Relaxed structures: Cu2O

Films of Cu2O with (111) faces were cut to different thicknesses. Each has the bulk's composition, and bare surfaces. The in-plane lattice was held at the bulk's, and all atoms relaxed.

Cu2O (Pn-3m), relaxed in vdW-DF2 (SIESTA):
{"group": "Pn-3m", "origin": 2, "cell": {"a": 4.428}, "sites": [["Cu", "4c", 0, 0, 0.5], ["O", "2a", 0.25, 0.25, 0.25]]}

The (111) surface of Cu2O (Pn-3m), 4.9 Å film, relaxed in vdW-DF2 (SIESTA):
12
Lattice="6.2618 0 0 -3.1309 5.4228 0 0 0 16.6795" pbc="T T F"
O 3.131 1.808 6.215
Cu 1.6 0.924 6.831
Cu 4.662 0.924 6.831
Cu 3.131 3.575 6.831
Cu 0 3.615 7.329
O 0 0 7.36
O 0 3.615 9.319
Cu 0 0 9.35
Cu 3.131 0.04 9.849
Cu 1.6 2.691 9.849
Cu 4.662 2.691 9.849
O 3.131 1.808 10.464

The (111) surface of Cu2O (Pn-3m), 7.4 Å film, relaxed in vdW-DF2 (SIESTA):
18
Lattice="6.2618 0 0 -3.1309 5.4228 0 0 0 19.1325" pbc="T T F"
O 3.131 1.808 6.366
Cu 1.602 0.925 7.028
Cu 4.66 0.925 7.028
Cu 0 3.615 6.997
Cu 3.131 3.573 7.028
O 0 0 7.605
O 0 3.615 8.951
Cu 0 0 9.566
Cu 3.131 0 9.566
Cu -1.565 2.711 9.566
Cu 1.565 2.711 9.566
O 3.131 1.808 10.182
O 0 0 11.527
Cu 3.131 1.808 12.135
Cu 0 1.85 12.104
Cu -1.529 4.498 12.104
Cu 1.529 4.498 12.104
O 0 3.615 12.767

The (111) surface of Cu2O (Pn-3m), 9.8 Å film, relaxed in vdW-DF2 (SIESTA):
24
Lattice="6.2618 0 0 -3.1309 5.4228 0 0 0 21.5855" pbc="T T F"
O 3.131 1.808 6.232
Cu 1.603 0.925 6.87
Cu 4.659 0.925 6.87
Cu 3.131 3.572 6.87
Cu 0 3.615 7.024
O 0 0 7.415
O 0 3.615 8.98
Cu 0 0 9.357
Cu -1.561 2.714 9.652
Cu 1.561 2.714 9.652
Cu 0 5.418 9.652
O 3.131 1.808 10.295
O 0 0 11.291
Cu 0 1.812 11.933
Cu -1.561 4.517 11.933
Cu 1.561 4.517 11.933
Cu 3.131 1.808 12.229
O 0 3.615 12.605
O 3.131 1.808 14.171
Cu 0 3.615 14.562
Cu 1.528 0.882 14.715
Cu 4.734 0.882 14.715
Cu 3.131 3.658 14.715
O 0 0 15.354
